Relaxed structures: HfTiSi4

One point defect at a time was put into HfTiSi4: Si vacancy (site 3 of 4); Si-on-Ti antisite. The perfect cell has 30 atoms. Its lattice was held, and the atoms relaxed.

A neutral Si-on-Ti antisite in HfTiSi4 (Amm2), 30-atom cell, relaxed in PBEsol (VASP):
30
Lattice="3.597 -7.1655 0 -3.597 -1.7914 -6.948 3.597 1.7914 -6.948" pbc="T T T"
Ti 1.791 -3.597 -12.498
Si 3.541 -7.153 -10.486
Si 1.793 -5.357 -10.519
Si -0.015 -3.594 -10.521
Si 3.597 -3.583 -10.531
Si 1.788 -1.847 -10.487
Hf 0 -5.374 -8.428
Hf 3.6 -5.366 -8.415
Hf 0.016 -1.794 -8.43
Hf 3.594 -1.799 -8.415
Si 1.798 -7.178 -7.664
Si -1.798 -3.57 -7.664
Si 1.79 -3.589 -7.646
Si 5.404 -3.576 -7.646
Si 1.798 0 -7.619
Si 0.035 -7.211 -6.066
Si 3.597 -3.583 -6.079
Si -0.035 -3.538 -6.066
Si -0.037 -0.057 -6.061
Si 3.634 0.057 -6.061
Ti 1.806 -5.36 -5.55
Ti 5.385 -5.369 -5.546
Ti 1.809 -1.797 -5.546
Si -1.798 -1.791 -5.215
Si 3.612 -5.363 -3.573
Si 1.804 -3.6 -3.571
Si 1.798 0 -3.578
Si 1.809 -7.11 -3.539
Si 0.056 -1.804 -3.538
Hf 3.581 -7.163 -1.482
